Relaxed structures: K2La2Ti3O10

Biaxial strain was applied to K2La2Ti3O10 in the (110) plane. Positive strain is tensile. Indices refer to the conventional cell of the ordered crystal (I4/mmm). The atoms and the rest of the lattice relaxed, so that the only stress is the imposed one.

K2La2Ti3O10 (I4/mmm), unstable to distortion according to a learned potential, relaxed in PBE (VASP):
{"group": "I4/mmm", "cell": {"a": 3.908, "c": 30.053}, "sites": [["K", "4e", 0, 0, 0.2923], ["La", "4e", 0, 0, 0.4285], ["O", "4c", 0, 0.5, 0], ["O", "4e", 0, 0, 0.0642], ["O", "4e", 0, 0, 0.1985], ["O", "8g", 0, 0.5, 0.1265], ["Ti", "2a", 0, 0, 0], ["Ti", "4e", 0, 0, 0.1399]]}

K2La2Ti3O10 (I4/mmm), -0.8% biaxial strain in the (110) plane, relaxed in PBE (VASP):
{"group": "Fmmm", "cell": {"a": 5.483, "b": 5.551, "c": 29.813}, "sites": [["K", "8i", 0, 0, 0.2919], ["La", "8i", 0, 0, 0.4282], ["O", "8e", 0.25, 0.25, 0], ["O", "8i", 0, 0, 0.0645], ["O", "8i", 0, 0, 0.1995], ["O", "16j", 0.25, 0.25, 0.1271], ["Ti", "4a", 0, 0, 0], ["Ti", "8i", 0, 0, 0.1405]]}

K2La2Ti3O10 (I4/mmm), +0.8% biaxial strain in the (110) plane, relaxed in PBE (VASP):
{"group": "Fmmm", "cell": {"a": 5.505, "b": 5.571, "c": 30.294}, "sites": [["K", "8i", 0, 0, 0.2929], ["La", "8i", 0, 0, 0.4288], ["O", "8e", 0.25, 0.25, 0], ["O", "8i", 0, 0, 0.0638], ["O", "8i", 0, 0, 0.1973], ["O", "16j", 0.25, 0.25, 0.1258], ["Ti", "4a", 0, 0, 0], ["Ti", "8i", 0, 0, 0.1391]]}

K2La2Ti3O10 (I4/mmm), +1.6% biaxial strain in the (110) plane, relaxed in PBE (VASP):
{"group": "Fmmm", "cell": {"a": 5.486, "b": 5.615, "c": 30.534}, "sites": [["K", "8i", 0, 0, 0.2938], ["La", "8i", 0, 0, 0.4292], ["O", "8e", 0.25, 0.25, 0], ["O", "8i", 0, 0, 0.0633], ["O", "8i", 0, 0, 0.196], ["O", "16j", 0.25, 0.25, 0.125], ["Ti", "4a", 0, 0, 0], ["Ti", "8i", 0, 0, 0.1382]]}

K2La2Ti3O10 (I4/mmm), +1.6% biaxial strain in the (110) plane, other dimensions held, relaxed in PBE (VASP):
{"group": "Fmmm", "cell": {"a": 5.527, "b": 5.615, "c": 30.534}, "sites": [["K", "8i", 0, 0, 0.2944], ["La", "8i", 0, 0, 0.4294], ["O", "8e", 0.25, 0.25, 0], ["O", "8i", 0, 0, 0.0632], ["O", "8i", 0, 0, 0.1955], ["O", "16j", 0.25, 0.25, 0.1247], ["Ti", "4a", 0, 0, 0], ["Ti", "8i", 0, 0, 0.1377]]}
